Relaxed structures: NpSn3

Biaxial strain was applied to NpSn3 in the (100) plane. Positive strain is tensile. The atoms and the rest of the lattice relaxed, so that the only stress is the imposed one.

NpSn3 (P4/mmm), spin-polarized, relaxed in r2SCAN (VASP):
{"group": "P4/mmm", "cell": {"a": 4.695, "c": 4.638}, "sites": [["Np", "1a", 0, 0, 0], ["Sn", "1c", 0.5, 0.5, 0], ["Sn", "2e", 0, 0.5, 0.5]]}

NpSn3 (P4/mmm), +0.5% biaxial strain in the (100) plane, spin-polarized, relaxed in PBEsol (our DFT code):
{"group": "Pmmm", "cell": {"a": 4.557, "b": 4.562, "c": 4.609}, "sites": [["Np", "1a", 0, 0, 0], ["Sn", "1d", 0.5, 0, 0.5], ["Sn", "1f", 0.5, 0.5, 0], ["Sn", "1g", 0, 0.5, 0.5]]}

NpSn3 (P4/mmm), +0.5% biaxial strain in the (100) plane, spin-polarized, relaxed in r2SCAN (VASP):
{"group": "Pmmm", "cell": {"a": 4.662, "b": 4.667, "c": 4.717}, "sites": [["Np", "1a", 0, 0, 0], ["Sn", "1d", 0.5, 0, 0.5], ["Sn", "1f", 0.5, 0.5, 0], ["Sn", "1g", 0, 0.5, 0.5]]}

NpSn3 (P4/mmm), +1% biaxial strain in the (100) plane, spin-polarized, relaxed in PBEsol (our DFT code):
{"group": "Pmmm", "cell": {"a": 4.54, "b": 4.579, "c": 4.632}, "sites": [["Np", "1a", 0, 0, 0], ["Sn", "1d", 0.5, 0, 0.5], ["Sn", "1f", 0.5, 0.5, 0], ["Sn", "1g", 0, 0.5, 0.5]]}

NpSn3 (P4/mmm), +1% biaxial strain in the (100) plane, spin-polarized, relaxed in r2SCAN (VASP):
{"group": "Pmmm", "cell": {"a": 4.643, "b": 4.69, "c": 4.74}, "sites": [["Np", "1a", 0, 0, 0], ["Sn", "1d", 0.5, 0, 0.5], ["Sn", "1f", 0.5, 0.5, 0], ["Sn", "1g", 0, 0.5, 0.5]]}

NpSn3 (P4/mmm), +1.5% biaxial strain in the (100) plane, spin-polarized, relaxed in PBEsol (our DFT code):
{"group": "Pmmm", "cell": {"a": 4.518, "b": 4.602, "c": 4.654}, "sites": [["Np", "1a", 0, 0, 0], ["Sn", "1d", 0.5, 0, 0.5], ["Sn", "1f", 0.5, 0.5, 0], ["Sn", "1g", 0, 0.5, 0.5]]}

NpSn3 (P4/mmm), +1.5% biaxial strain in the (100) plane, spin-polarized, relaxed in r2SCAN (VASP):
{"group": "Pmmm", "cell": {"a": 4.623, "b": 4.713, "c": 4.764}, "sites": [["Np", "1a", 0, 0, 0], ["Sn", "1d", 0.5, 0, 0.5], ["Sn", "1f", 0.5, 0.5, 0], ["Sn", "1g", 0, 0.5, 0.5]]}

NpSn3 (P4/mmm), +1.5% biaxial strain in the (100) plane, other dimensions held, spin-polarized, relaxed in PBEsol (our DFT code):
{"group": "Pmmm", "cell": {"a": 4.586, "b": 4.602, "c": 4.654}, "sites": [["Np", "1a", 0, 0, 0], ["Sn", "1d", 0.5, 0, 0.5], ["Sn", "1f", 0.5, 0.5, 0], ["Sn", "1g", 0, 0.5, 0.5]]}

NpSn3 (P4/mmm), +1.5% biaxial strain in the (100) plane, other dimensions held, spin-polarized, relaxed in r2SCAN (VASP):
{"group": "Pmmm", "cell": {"a": 4.693, "b": 4.713, "c": 4.764}, "sites": [["Np", "1a", 0, 0, 0], ["Sn", "1d", 0.5, 0, 0.5], ["Sn", "1f", 0.5, 0.5, 0], ["Sn", "1g", 0, 0.5, 0.5]]}
